Relaxed structures: TaB2

In TaB2, one Ta atom in 8 was replaced by W or Pb. All runs used one cell of 24 atoms, in which the atoms and the lattice relaxed.

Pb substituting for Ta in TaB2 (P6/mmm), 1 in 8, relaxed in r2SCAN (VASP):
{"group": "P6/mmm", "cell": {"a": 6.201, "c": 6.975}, "sites": [["B", "4h", "1/3", "2/3", 0.2569], ["B", "12o", 0.1696, 0.3392, 0.2624], ["Pb", "1a", 0, 0, 0], ["Ta", "1b", 0, 0, 0.5], ["Ta", "3f", 0, 0.5, 0], ["Ta", "3g", 0, 0.5, 0.5]]}

Pb substituting for Ta in TaB2 (P6/mmm), 1 in 8, relaxed in PBEsol (Quantum ESPRESSO):
{"group": "P6/mmm", "cell": {"a": 6.204, "c": 6.859}, "sites": [["B", "4h", "1/3", "2/3", 0.2555], ["B", "12o", 0.1696, 0.3391, 0.2616], ["Pb", "1a", 0, 0, 0], ["Ta", "1b", 0, 0, 0.5], ["Ta", "3f", 0, 0.5, 0], ["Ta", "3g", 0, 0.5, 0.5]]}
